Relaxed structures from a DFT study of Fe on Al's site in AlF3 (R-3c)

They can include metastable forms and reference structures, such as a clean host or a free molecule. Learned potentials proposed many of the starting structures, and made any amorphous part.

A periodic cell (Al15F48Fe, charge -1, atomic moments summing to 3.9 μB), relaxed in r2SCAN:
64
Lattice="-4.884 -8.4593 0 -9.768 0 0 -4.884 -2.8198 -8.323" pbc="T T T"
F -14.24 -9.876 -7.272
F -16.085 -8.11 -7.271
F -11.182 -8.135 -7.303
F -13.631 -7.396 -7.274
F -8.753 -7.299 -7.256
F -11.72 -5.687 -7.252
F -6.893 -5.621 -7.304
F -8.818 -3.92 -7.258
F -11.215 -3.169 -7.299
F -9.126 -9.741 -7.168
F -13.646 -4.139 -7.173
F -6.489 -3.062 -7.179
Al -14.651 -8.458 -6.245
Al -9.742 -8.438 -6.231
Al -12.207 -4.257 -6.23
Al -7.344 -4.226 -6.23
F -15.673 -9.515 -5.214
F -10.779 -9.538 -5.215
F -13.226 -8.817 -5.211
F -15.054 -7.047 -5.211
F -10.221 -7.036 -5.2
F -8.329 -5.334 -5.204
F -5.875 -4.57 -5.219
F -10.75 -4.548 -5.201
F -12.64 -2.804 -5.225
F -8.339 -8.717 -5.099
F -13.149 -5.335 -5.106
F -7.8 -2.861 -5.115
Al -14.65 -5.639 -4.163
Al -9.766 -5.64 -4.163
Al -12.207 -1.41 -4.163
Al -7.324 -1.41 -4.163
F -11.732 -8.419 -3.21
F -6.382 -5.944 -3.218
F -11.193 -2.563 -3.227
F -6.891 -8.475 -3.1
F -13.657 -6.709 -3.106
F -8.782 -6.731 -3.124
F -11.203 -5.945 -3.121
F -9.311 -4.244 -3.126
F -4.477 -4.232 -3.113
F -6.305 -2.462 -3.114
F -3.858 -1.765 -3.111
F -8.752 -1.741 -3.11
Al -12.188 -7.052 -2.095
Al -7.325 -7.023 -2.095
Al -9.789 -2.841 -2.095
Al -4.88 -2.82 -2.08
F -5.886 -7.141 -1.153
F -10.406 -1.538 -1.157
F -13.043 -8.217 -1.146
F -10.714 -7.36 -1.068
F -7.811 -5.593 -1.074
F -10.779 -3.98 -1.07
F -5.9 -3.883 -1.051
F -3.447 -3.169 -1.054
F -5.292 -1.404 -1.053
F -8.317 -8.111 -1.027
F -12.639 -5.657 -1.022
F -8.349 -3.144 -1.023
Al -12.207 -4.23 -0.001
Al -7.324 -4.23 -0.001
Fe -9.766 0 -0.001
Al -4.882 0 -0.001

A periodic cell (Al15F48Fe, charge +1, atomic moments summing to 3.9 μB), relaxed in r2SCAN:
64
Lattice="-4.884 -8.4593 0 -9.768 0 0 -4.884 -2.8198 -8.323" pbc="T T T"
Al -14.651 -11.276 -8.32
Al -12.208 -7.048 -8.322
Al -7.324 -7.046 -8.32
Fe -4.886 -2.818 -8.321
F -14.249 -9.876 -7.271
F -9.258 -9.932 -7.291
F -11.175 -8.167 -7.322
F -16.075 -8.095 -7.28
F -13.621 -7.399 -7.276
F -8.761 -7.42 -7.274
F -6.908 -5.609 -7.3
F -13.672 -4 -7.253
F -8.773 -3.893 -7.257
F -11.235 -3.171 -7.311
F -6.382 -3.081 -7.252
F -11.761 -5.663 -7.25
Al -14.649 -8.456 -6.238
Al -9.803 -8.405 -6.202
Al -7.362 -4.258 -6.201
Al -12.162 -4.25 -6.209
F -10.783 -9.551 -5.241
F -15.674 -9.515 -5.197
F -13.22 -8.812 -5.196
F -8.365 -8.806 -5.212
F -15.056 -7.042 -5.201
F -10.259 -7.024 -5.197
F -8.328 -5.371 -5.198
F -13.184 -5.301 -5.167
F -5.883 -4.563 -5.226
F -10.721 -4.523 -5.194
F -12.626 -2.819 -5.215
F -7.769 -2.846 -5.164
Al -7.325 -9.867 -4.16
Al -9.767 -5.638 -4.16
Al -4.881 -5.637 -4.158
Al -7.325 -1.409 -4.159
F -6.347 -5.974 -3.151
F -6.909 -8.454 -3.108
F -11.768 -8.431 -3.15
F -8.812 -6.754 -3.129
F -13.651 -6.713 -3.089
F -11.208 -5.908 -3.125
F -9.275 -4.254 -3.123
F -4.472 -4.232 -3.117
F -11.168 -2.468 -3.109
F -6.311 -2.462 -3.122
F -3.859 -1.757 -3.121
F -8.752 -1.725 -3.081
Al -12.171 -7.016 -2.114
Al -7.373 -7.025 -2.111
Al -9.73 -2.873 -2.119
Al -4.883 -2.817 -2.08
F -13.157 -8.185 -1.059
F -10.759 -7.379 -1.061
F -5.866 -7.274 -1.064
F -7.774 -5.611 -1.071
F -8.299 -8.103 -1.008
F -12.623 -5.663 -1.017
F -10.771 -3.853 -1.043
F -5.911 -3.876 -1.044
F -3.457 -3.175 -1.034
F -8.356 -3.109 -0.999
F -5.285 -1.399 -1.046
F -10.27 -1.342 -1.035

A periodic cell (Al15F48Fe, charge +3), relaxed in r2SCAN:
64
Lattice="-4.884 -8.4593 0 -9.768 0 0 -4.884 -2.8198 -8.323" pbc="T T T"
F -14.275 -9.878 -7.277
F -9.225 -9.935 -7.3
F -11.139 -8.166 -7.347
F -16.062 -8.072 -7.281
F -13.602 -7.425 -7.27
F -11.8 -5.645 -7.258
F -6.884 -5.57 -7.342
F -13.753 -3.959 -7.306
F -8.752 -3.874 -7.257
F -11.265 -3.179 -7.34
F -6.315 -3.029 -7.305
F -8.737 -7.4 -7.249
Al -14.65 -8.458 -6.23
Al -9.79 -8.375 -6.183
Al -12.124 -4.25 -6.184
Al -7.383 -4.292 -6.183
F -10.783 -9.547 -5.259
F -15.687 -9.513 -5.208
F -13.227 -8.823 -5.193
F -8.367 -8.793 -5.185
F -15.051 -7.04 -5.2
F -10.296 -7.008 -5.196
F -8.316 -5.415 -5.198
F -13.199 -5.281 -5.194
F -5.879 -4.558 -5.249
F -10.688 -4.496 -5.197
F -12.649 -2.813 -5.249
F -7.744 -2.845 -5.194
Al -14.65 -5.639 -4.163
Al -9.767 -5.639 -4.161
Al -12.208 -1.41 -4.163
Al -7.324 -1.41 -4.164
F -6.883 -8.466 -3.077
F -11.788 -8.433 -3.134
F -8.845 -6.784 -3.128
F -13.655 -6.721 -3.077
F -6.335 -5.999 -3.133
F -11.218 -5.865 -3.126
F -9.234 -4.27 -3.127
F -4.482 -4.239 -3.126
F -11.163 -2.485 -3.142
F -6.304 -2.455 -3.133
F -3.844 -1.766 -3.118
F -8.748 -1.733 -3.068
Al -12.151 -6.988 -2.141
Al -7.408 -7.029 -2.141
Al -9.74 -2.902 -2.141
Al -4.881 -2.821 -2.096
F -10.781 -7.405 -1.067
F -7.732 -5.636 -1.066
F -10.794 -3.878 -1.073
F -5.929 -3.853 -1.054
F -13.216 -8.25 -1.024
F -8.265 -8.1 -0.984
F -5.777 -7.322 -1.023
F -12.648 -5.709 -0.982
F -3.469 -3.207 -1.043
F -8.392 -3.113 -0.977
F -5.256 -1.401 -1.049
F -10.305 -1.344 -1.028
Al -12.208 -4.23 -0.001
Al -7.324 -4.23 -0.001
Fe -9.764 0 -0.002
Al -4.882 0 -0.001

A periodic cell (Al15F48Fe, charge +3, atomic moments summing to 2 μB), relaxed in r2SCAN:
64
Lattice="-4.884 -8.4593 0 -9.768 0 0 -4.884 -2.8198 -8.323" pbc="T T T"
F -14.273 -9.876 -7.278
F -9.215 -9.94 -7.301
F -11.136 -8.154 -7.348
F -16.058 -8.073 -7.286
F -13.601 -7.426 -7.269
F -11.806 -5.643 -7.257
F -6.896 -5.576 -7.341
F -13.764 -3.967 -7.305
F -8.747 -3.869 -7.254
F -11.254 -3.186 -7.339
F -6.316 -3.015 -7.304
F -8.733 -7.409 -7.246
Al -14.651 -8.459 -6.236
Al -9.8 -8.375 -6.182
Al -7.38 -4.302 -6.182
Al -12.117 -4.243 -6.182
F -10.794 -9.54 -5.259
F -15.688 -9.51 -5.209
F -13.234 -8.828 -5.192
F -8.378 -8.801 -5.187
F -15.049 -7.044 -5.199
F -10.299 -7.007 -5.196
F -8.317 -5.418 -5.196
F -13.202 -5.271 -5.197
F -5.879 -4.571 -5.248
F -10.684 -4.495 -5.195
F -7.73 -2.851 -5.193
F -12.636 -2.808 -5.246
Al -17.092 -9.869 -4.162
Al -14.65 -5.639 -4.162
Al -9.766 -5.639 -4.162
Al -7.323 -1.41 -4.163
F -6.895 -8.47 -3.08
F -11.801 -8.428 -3.134
F -8.848 -6.784 -3.13
F -13.653 -6.708 -3.078
F -6.331 -6.008 -3.129
F -11.216 -5.862 -3.129
F -9.233 -4.271 -3.128
F -4.483 -4.234 -3.127
F -11.153 -2.477 -3.139
F -6.298 -2.452 -3.134
F -3.844 -1.768 -3.116
F -8.738 -1.74 -3.068
Al -12.152 -6.978 -2.143
Al -7.414 -7.036 -2.144
Al -9.732 -2.904 -2.143
Al -4.881 -2.82 -2.09
F -10.784 -7.409 -1.071
F -7.726 -5.638 -1.067
F -10.799 -3.869 -1.079
F -5.93 -3.853 -1.057
F -13.213 -8.264 -1.023
F -8.276 -8.093 -0.986
F -5.768 -7.313 -1.02
F -12.635 -5.703 -0.984
F -3.474 -3.205 -1.04
F -8.396 -3.126 -0.977
F -5.26 -1.403 -1.047
F -10.317 -1.34 -1.025
Al -12.208 -4.229 -0.001
Al -7.323 -4.23 -0.002
Fe -9.764 -0.001 -0.001
Al -4.882 0 -0.002

A periodic cell (Al15F48Fe, charge -3, atomic moments summing to 2.2 μB), relaxed in r2SCAN:
64
Lattice="-4.884 -8.4593 0 -9.768 0 0 -4.884 -2.8198 -8.323" pbc="T T T"
Al -17.058 -7.037 -8.32
F -14.19 -9.883 -7.272
F -16.048 -8.14 -7.288
F -11.187 -8.109 -7.286
F -13.623 -7.388 -7.286
F -8.712 -7.347 -7.252
F -11.699 -5.684 -7.273
F -8.782 -3.926 -7.287
F -11.16 -3.168 -7.293
F -9.192 -9.799 -7.223
F -6.878 -5.687 -7.214
F -13.609 -4.06 -7.105
F -6.433 -3.049 -7.133
Al -14.617 -8.463 -6.258
Al -9.721 -8.516 -6.274
Al -7.29 -4.209 -6.254
Al -12.184 -4.255 -6.241
F -15.632 -9.515 -5.233
F -10.779 -9.538 -5.196
F -13.179 -8.793 -5.244
F -15.031 -7.058 -5.212
F -10.14 -7.066 -5.207
F -8.295 -5.327 -5.236
F -10.737 -4.596 -5.234
F -5.843 -4.578 -5.193
F -12.571 -2.834 -5.172
F -8.319 -8.795 -5.122
F -13.122 -5.372 -5.108
F -7.779 -2.864 -5.13
Al -14.622 -5.649 -4.159
Al -7.321 -1.428 -4.156
Al -9.717 -5.621 -4.143
Al -12.154 -1.422 -4.141
F -11.712 -8.441 -3.185
F -6.874 -8.412 -3.199
F -6.35 -5.919 -3.213
F -11.106 -2.504 -3.22
F -8.726 -1.721 -3.182
F -8.729 -6.757 -3.143
F -13.637 -6.721 -3.103
F -11.189 -6.007 -3.143
F -9.306 -4.293 -3.147
F -4.427 -4.237 -3.126
F -6.262 -2.485 -3.131
F -3.827 -1.781 -3.096
Al -12.176 -7.07 -2.064
Al -7.281 -7.038 -2.086
Al -4.863 -2.837 -2.078
Al -9.931 -2.352 -1.737
F -5.863 -7.166 -1.174
F -8.354 -8.07 -1.059
F -10.672 -7.342 -1.057
F -12.578 -5.624 -1.052
F -5.852 -3.935 -1.066
F -8.234 -3.227 -1.103
F -1.809 -1.474 -1.11
F -5.287 -1.414 -1.06
F -12.964 -8.161 -1.048
F -7.787 -5.641 -1.044
F -10.762 -3.893 -1.021
F -3.511 -3.242 -1.012
Fe -9.862 -0.522 -0.41
Al -7.31 -4.233 -0.035
Al -4.851 -0.005 -0.011

A periodic cell (Al15F48Fe, charge -2, atomic moments summing to 3.2 μB), relaxed in r2SCAN:
64
Lattice="-4.884 -8.4593 0 -9.768 0 0 -4.884 -2.8198 -8.323" pbc="T T T"
Al -17.075 -7.05 -8.31
F -14.189 -9.873 -7.274
F -16.059 -8.131 -7.277
F -11.195 -8.123 -7.29
F -13.624 -7.384 -7.273
F -8.739 -7.357 -7.274
F -11.677 -5.693 -7.258
F -8.796 -3.926 -7.265
F -11.167 -3.162 -7.288
F -9.226 -9.824 -7.237
F -6.896 -5.671 -7.228
F -13.599 -4.144 -7.173
F -6.467 -3.068 -7.178
Al -14.627 -8.459 -6.252
Al -9.739 -8.511 -6.276
Al -12.178 -4.264 -6.242
Al -7.307 -4.203 -6.235
F -15.65 -9.519 -5.243
F -10.785 -9.535 -5.197
F -13.209 -8.797 -5.209
F -8.33 -8.787 -5.153
F -15.037 -7.052 -5.205
F -10.142 -7.048 -5.204
F -8.301 -5.298 -5.194
F -10.734 -4.566 -5.216
F -5.847 -4.568 -5.198
F -12.62 -2.831 -5.222
F -13.127 -5.357 -5.108
F -7.788 -2.841 -5.115
Al -14.623 -5.645 -4.154
Al -12.186 -1.424 -4.184
Al -9.73 -5.602 -4.133
Al -7.322 -1.406 -4.147
F -11.126 -2.543 -3.298
F -11.707 -8.422 -3.197
F -6.895 -8.437 -3.192
F -6.345 -5.929 -3.197
F -13.634 -6.718 -3.089
F -8.746 -6.72 -3.117
F -11.19 -5.97 -3.133
F -9.328 -4.235 -3.1
F -4.444 -4.233 -3.114
F -6.287 -2.465 -3.111
F -3.828 -1.783 -3.109
F -8.757 -1.688 -3.114
Al -12.155 -7.059 -2.072
Al -7.296 -7.037 -2.091
Al -4.864 -2.825 -2.077
Al -9.885 -2.585 -1.917
F -5.873 -7.23 -1.181
F -1.456 -1.567 -1.178
F -12.922 -8.206 -1.073
F -10.653 -7.334 -1.066
F -7.771 -5.617 -1.052
F -5.884 -3.892 -1.057
F -5.275 -1.403 -1.056
F -8.314 -8.115 -1.049
F -12.585 -5.639 -1.039
F -10.743 -3.935 -1.001
F -8.319 -3.162 -1.022
F -3.471 -3.207 -1.029
Fe -9.813 -0.399 -0.302
Al -9.731 -8.457 -0.004
Al -7.313 -4.228 -0.01

A periodic cell (Al15F48Fe, atomic moments summing to 4.9 μB), relaxed in r2SCAN:
64
Lattice="-4.884 -8.4593 0 -9.768 0 0 -4.884 -2.8198 -8.323" pbc="T T T"
F -14.236 -9.876 -7.275
F -16.082 -8.11 -7.277
F -11.182 -8.139 -7.305
F -13.631 -7.394 -7.279
F -8.752 -7.347 -7.26
F -11.754 -5.663 -7.261
F -6.891 -5.616 -7.307
F -8.793 -3.909 -7.262
F -11.223 -3.164 -7.307
F -9.23 -9.812 -7.229
F -13.65 -4.018 -7.229
F -6.421 -3.088 -7.231
Al -14.649 -8.459 -6.243
Al -9.763 -8.429 -6.222
Al -12.184 -4.246 -6.223
Al -7.35 -4.242 -6.224
F -15.668 -9.52 -5.205
F -10.78 -9.542 -5.224
F -13.221 -8.81 -5.206
F -8.342 -8.754 -5.153
F -15.059 -7.046 -5.207
F -10.232 -7.033 -5.2
F -13.177 -5.313 -5.153
F -8.326 -5.346 -5.202
F -5.878 -4.567 -5.225
F -10.742 -4.539 -5.199
F -12.638 -2.808 -5.226
F -7.778 -2.848 -5.154
Al -14.65 -5.64 -4.163
Al -9.765 -5.639 -4.163
Al -12.208 -1.41 -4.163
Al -7.324 -1.41 -4.163
F -11.754 -8.431 -3.171
F -6.355 -5.967 -3.173
F -11.189 -2.524 -3.173
F -6.893 -8.472 -3.099
F -13.654 -6.713 -3.1
F -8.789 -6.741 -3.127
F -11.205 -5.934 -3.124
F -9.299 -4.246 -3.125
F -4.472 -4.233 -3.119
F -6.311 -2.47 -3.12
F -3.864 -1.759 -3.121
F -8.752 -1.738 -3.102
Al -12.182 -7.037 -2.102
Al -7.347 -7.033 -2.103
Al -9.769 -2.85 -2.103
Al -4.882 -2.819 -2.082
F -13.111 -8.191 -1.094
F -10.739 -7.37 -1.062
F -5.883 -7.262 -1.096
F -7.779 -5.617 -1.064
F -10.779 -3.932 -1.065
F -10.302 -1.468 -1.096
F -5.296 -1.403 -1.05
F -8.309 -8.114 -1.018
F -12.64 -5.664 -1.018
F -5.9 -3.885 -1.047
F -3.449 -3.168 -1.049
F -8.35 -3.141 -1.02
Al -12.208 -4.23 -0.001
Al -7.324 -4.23 -0.001
Fe -9.766 0 -0.001
Al -4.882 0 -0.001

A periodic cell (Al15F48Fe, charge +2, atomic moments summing to 2.9 μB), relaxed in r2SCAN:
64
Lattice="-4.884 -8.4593 0 -9.768 0 0 -4.884 -2.8198 -8.323" pbc="T T T"
Al -14.65 -11.277 -8.321
Al -12.209 -7.047 -8.321
Al -7.325 -7.047 -8.321
Fe -4.883 -2.818 -8.321
F -14.265 -9.879 -7.278
F -9.212 -9.94 -7.299
F -11.151 -8.155 -7.324
F -16.074 -8.08 -7.28
F -13.61 -7.415 -7.277
F -8.757 -7.409 -7.262
F -11.805 -5.63 -7.257
F -6.895 -5.579 -7.322
F -13.77 -3.968 -7.304
F -8.74 -3.876 -7.257
F -11.251 -3.177 -7.319
F -6.32 -3.007 -7.304
Al -14.651 -8.457 -6.237
Al -9.801 -8.368 -6.176
Al -7.384 -4.302 -6.176
Al -12.114 -4.242 -6.176
F -15.685 -9.51 -5.198
F -10.772 -9.531 -5.233
F -13.222 -8.821 -5.194
F -8.369 -8.794 -5.198
F -15.05 -7.035 -5.197
F -10.292 -7.001 -5.189
F -8.32 -5.41 -5.187
F -13.203 -5.271 -5.204
F -5.888 -4.563 -5.238
F -10.686 -4.5 -5.188
F -12.636 -2.814 -5.239
F -7.733 -2.847 -5.2
Al -12.209 -9.867 -4.159
Al -7.324 -9.867 -4.159
Al -9.766 -5.637 -4.159
Al -4.883 -5.637 -4.16
F -6.897 -8.46 -3.079
F -11.8 -8.427 -3.119
F -8.847 -6.775 -3.131
F -13.645 -6.711 -3.08
F -6.33 -6.004 -3.115
F -11.213 -5.864 -3.131
F -9.242 -4.273 -3.129
F -4.483 -4.239 -3.122
F -11.165 -2.481 -3.12
F -6.312 -2.453 -3.124
F -3.849 -1.765 -3.121
F -8.761 -1.742 -3.086
Al -12.149 -6.972 -2.143
Al -7.419 -7.033 -2.143
Al -9.732 -2.906 -2.142
Al -4.883 -2.817 -2.082
F -10.793 -7.399 -1.062
F -7.726 -5.644 -1.063
F -10.777 -3.865 -1.057
F -13.214 -8.266 -1.015
F -8.281 -8.098 -1
F -5.763 -7.306 -1.015
F -12.639 -5.695 -0.997
F -5.923 -3.859 -1.042
F -3.46 -3.195 -1.04
F -8.382 -3.119 -0.995
F -5.268 -1.395 -1.041
F -10.322 -1.334 -1.02

A periodic cell (Al37F114Fe, charge -1, atomic moments summing to 3.9 μB), relaxed in r2SCAN:
152
Lattice="0 0 -12.4844 7.326 9.8692 4.1615 12.21 -1.4099 -4.1615" pbc="T T T"
F 12.831 0.123 -15.487
Al 12.238 1.436 -14.544
F 6.324 0.334 -13.512
F 11.192 0.359 -13.509
F 8.753 1.062 -13.52
F 11.77 2.842 -13.512
F 13.647 1.162 -13.413
Al 4.869 0.005 -12.484
Al 9.767 -0.004 -12.48
Al 12.212 4.238 -12.482
F 10.782 -1.064 -11.439
F 3.447 -0.36 -11.448
F 8.335 -0.319 -11.415
F 5.291 1.408 -11.431
F 10.184 1.414 -11.44
F 3.444 3.168 -11.436
F 8.335 3.154 -11.446
F 13.228 3.174 -11.442
F 5.892 3.88 -11.446
F 10.775 3.903 -11.447
F 15.666 3.887 -11.446
F 12.634 5.647 -11.446
F 15.6 7.353 -11.415
F 17.947 8.201 -11.331
Al 4.873 2.823 -10.398
Al 9.77 2.827 -10.406
Al 14.659 2.82 -10.404
Al 12.21 7.059 -10.409
Al 17.069 7.052 -10.379
F 6.893 0.004 -9.363
F 11.795 0.003 -9.374
F 3.868 1.754 -9.359
F 8.75 1.763 -9.366
F 13.642 1.758 -9.369
F 6.308 2.483 -9.361
F 11.221 2.498 -9.4
F 9.349 4.232 -9.363
F 14.227 4.228 -9.363
F 6.314 5.88 -9.397
F 11.195 5.988 -9.378
F 8.742 6.7 -9.362
F 13.636 6.707 -9.362
F 11.791 8.467 -9.372
F 2.036 -0.001 -9.345
F 4.445 4.219 -9.349
F 16.076 5.954 -9.349
F 16.608 8.424 -9.27
Al 2.438 1.416 -8.317
Al 7.321 1.414 -8.325
Al 12.201 1.414 -8.332
Al 4.897 5.642 -8.324
Al 14.644 5.636 -8.32
Al 9.767 5.654 -8.322
F 10.705 1.12 -7.394
F 3.457 0.342 -7.278
F 8.311 0.332 -7.297
F 13.229 0.361 -7.305
F 1.014 1.064 -7.274
F 5.891 1.07 -7.284
F 7.741 2.824 -7.284
F 12.624 2.821 -7.289
F 5.898 4.574 -7.267
F 10.777 4.553 -7.297
F 15.653 4.56 -7.285
F 8.345 5.3 -7.273
F 13.212 5.299 -7.286
F 15.059 7.049 -7.281
F 5.293 7.05 -7.281
F 13.22 8.804 -7.284
F 2.889 2.808 -7.247
F 10.266 7.002 -7.248
F 8.335 8.567 -7.165
Al 9.766 0.034 -6.266
Al 0 0 -6.242
Al 4.887 -0.005 -6.242
Al 7.335 4.234 -6.236
Al 12.201 4.225 -6.248
Al 9.77 8.425 -6.218
Al 14.649 8.465 -6.242
F 11.201 -0.108 -5.32
F 6.316 -0.344 -5.2
F 4.476 1.41 -5.203
F 14.243 1.409 -5.204
F 9.27 1.457 -5.236
F 6.324 3.16 -5.199
F 11.191 3.16 -5.211
F 3.883 3.899 -5.2
F 8.758 3.907 -5.187
F 13.638 3.885 -5.217
F 6.912 5.638 -5.195
F 11.795 5.636 -5.201
F 16.647 5.651 -5.237
F 13.645 7.389 -5.201
F 18.522 7.395 -5.21
F 6.307 8.098 -5.179
F 11.225 8.127 -5.188
F 16.078 8.117 -5.207
F 8.831 7.339 -5.091
Al 4.892 2.823 -4.164
Al 9.769 2.805 -4.162
Al 14.639 2.817 -4.16
Al 7.334 7.045 -4.152
Al 12.215 7.045 -4.159
Al 17.098 7.043 -4.167
F 2.928 0.035 -3.215
F 7.745 -0.007 -3.112
F 5.9 1.752 -3.122
F 10.794 1.759 -3.122
F 3.46 2.505 -3.135
F 8.341 2.471 -3.107
F 13.222 2.579 -3.087
F 5.308 4.232 -3.121
F 10.187 4.227 -3.122
F 15.091 4.241 -3.135
F 8.315 5.961 -3.085
F 13.227 5.977 -3.123
F 5.894 6.702 -3.115
F 10.786 6.696 -3.118
F 15.667 6.706 -3.125
F 7.741 8.456 -3.11
F 12.642 8.456 -3.121
F 17.5 8.46 -3.139
Al 2.467 1.408 -2.105
Al 7.325 1.4 -2.075
Al 4.877 5.639 -2.081
Al 9.766 5.632 -2.079
Al 14.663 5.636 -2.086
F 1.588 0.259 -1.154
F 3.936 1.106 -1.069
F 14.245 7.051 -1.053
F 11.201 8.778 -1.069
F 6.902 2.812 -1.038
F 3.87 4.572 -1.039
F 8.761 4.556 -1.037
F 13.644 4.58 -1.039
F 6.308 5.286 -1.043
F 11.201 5.305 -1.039
F 16.091 5.291 -1.049
F 9.352 7.045 -1.044
F 16.089 8.819 -1.037
F 8.754 9.524 -1.046
Fe 0 0 0
Al 7.324 4.221 -0.002
Al 9.769 8.463 -0.004
Al 14.667 8.454 -0.001
F 5.888 7.297 0.928
F 7.766 5.617 1.027
F 10.783 7.397 1.036
F 8.343 8.1 1.025
F 13.212 8.126 1.028
Al 7.298 7.024 2.059
F 6.705 8.336 3.002

A periodic cell (Al37F114Fe, charge +1, atomic moments summing to 3.9 μB), relaxed in r2SCAN:
152
Lattice="0 0 -12.4844 7.326 9.8692 4.1615 12.21 -1.4099 -4.1615" pbc="T T T"
F 12.722 -0.055 -15.62
Al 12.173 1.477 -14.512
F 11.194 0.332 -13.554
F 6.312 0.335 -13.528
F 13.611 1.045 -13.548
F 8.757 1.058 -13.528
F 11.756 2.851 -13.504
Al 4.884 -0.001 -12.484
Al 9.756 -0.001 -12.473
Al 12.207 4.262 -12.458
F 3.423 -0.349 -11.456
F 10.197 1.415 -11.456
F 8.336 3.143 -11.457
F 5.899 3.888 -11.455
F 10.781 -1.061 -11.447
F 8.33 -0.342 -11.439
F 5.289 1.407 -11.446
F 3.447 3.158 -11.445
F 13.215 3.167 -11.443
F 10.774 3.908 -11.43
F 15.663 3.902 -11.442
F 12.639 5.656 -11.428
F 15.662 7.387 -11.431
F 18.043 8.197 -11.408
Al 4.881 2.825 -10.411
Al 9.764 2.823 -10.406
Al 14.65 2.824 -10.403
Al 17.053 7.019 -10.359
Al 12.212 7.061 -10.394
F 2.018 -0.004 -9.384
F 6.893 0.006 -9.373
F 11.797 0.001 -9.363
F 13.645 1.747 -9.36
F 3.859 1.763 -9.368
F 8.753 1.754 -9.368
F 6.309 2.49 -9.375
F 11.195 2.483 -9.366
F 4.477 4.245 -9.373
F 9.333 4.245 -9.373
F 14.221 4.224 -9.353
F 6.325 6.028 -9.364
F 11.185 5.992 -9.364
F 11.782 8.467 -9.361
F 16.075 5.948 -9.343
F 8.737 6.742 -9.346
F 13.638 6.708 -9.349
F 16.665 8.443 -9.342
Al 2.445 1.404 -8.321
Al 7.309 1.421 -8.341
Al 12.208 1.415 -8.33
Al 4.88 5.647 -8.32
Al 9.773 5.634 -8.318
Al 14.633 5.628 -8.301
F 3.453 0.334 -7.29
F 8.305 0.333 -7.298
F 13.219 0.339 -7.269
F 1.013 1.062 -7.29
F 5.885 1.079 -7.295
F 10.76 1.069 -7.302
F 2.845 2.828 -7.3
F 7.746 2.825 -7.294
F 12.623 2.813 -7.279
F 5.903 4.594 -7.292
F 10.775 4.561 -7.281
F 15.653 4.566 -7.263
F 8.341 5.31 -7.287
F 13.208 5.294 -7.268
F 10.201 7.042 -7.269
F 15.067 7.046 -7.275
F 5.309 7.082 -7.292
F 8.307 8.694 -7.255
F 13.205 8.796 -7.276
Al 9.721 0.025 -6.279
Al 7.333 4.237 -6.251
Al 0 0 -6.242
Al 4.892 0.002 -6.248
Al 12.203 4.223 -6.234
Al 9.815 8.434 -6.206
Al 14.644 8.457 -6.237
F 6.33 -0.337 -5.209
F 11.228 -0.235 -5.229
F 4.469 1.413 -5.21
F 9.334 1.417 -5.216
F 14.227 1.377 -5.193
F 11.195 3.15 -5.198
F 6.328 3.165 -5.217
F 3.883 3.893 -5.222
F 8.761 3.898 -5.204
F 13.633 3.865 -5.193
F 6.913 5.646 -5.206
F 11.79 5.634 -5.191
F 16.691 5.631 -5.185
F 8.776 7.39 -5.182
F 13.651 7.381 -5.19
F 18.523 7.397 -5.195
F 6.316 8.12 -5.216
F 11.231 8.126 -5.187
F 16.082 8.125 -5.194
Al 4.903 2.831 -4.184
Al 9.763 2.825 -4.167
Al 14.656 2.812 -4.165
Al 7.328 7.044 -4.154
Al 17.091 7.056 -4.164
Al 12.227 7.039 -4.144
F 2.871 0.015 -3.142
F 7.754 -0.008 -3.123
F 10.8 1.717 -3.139
F 5.899 1.75 -3.136
F 13.211 2.431 -3.12
F 3.461 2.511 -3.142
F 8.351 2.467 -3.121
F 5.315 4.235 -3.131
F 10.203 4.214 -3.112
F 15.059 4.214 -3.112
F 8.341 5.976 -3.119
F 13.227 5.969 -3.11
F 5.891 6.712 -3.125
F 10.783 6.705 -3.117
F 15.676 6.697 -3.117
F 7.739 8.458 -3.121
F 12.643 8.454 -3.112
F 17.518 8.463 -3.1
Al 2.483 1.44 -2.127
Al 7.324 1.397 -2.091
Al 4.886 5.635 -2.082
Al 9.772 5.636 -2.079
Al 14.655 5.634 -2.074
F 1.493 0.262 -1.077
F 3.874 1.072 -1.054
F 6.897 2.803 -1.057
F 8.761 4.551 -1.055
F 3.873 4.558 -1.043
F 13.637 4.571 -1.03
F 6.321 5.292 -1.042
F 11.2 5.316 -1.028
F 16.089 5.301 -1.04
F 9.339 7.045 -1.029
F 14.246 7.052 -1.039
F 11.206 8.801 -1.045
F 16.112 8.808 -1.029
F 8.755 9.52 -1.038
Fe 0 0 0
Al 7.329 4.197 -0.026
Al 9.78 8.46 -0.011
Al 14.652 8.46 -0.001
F 7.78 5.608 1.019
F 10.779 7.401 1.043
F 13.223 8.124 1.043
F 5.925 7.414 1.063
F 8.341 8.126 1.068
Al 7.362 6.982 2.027
F 6.813 8.514 3.136
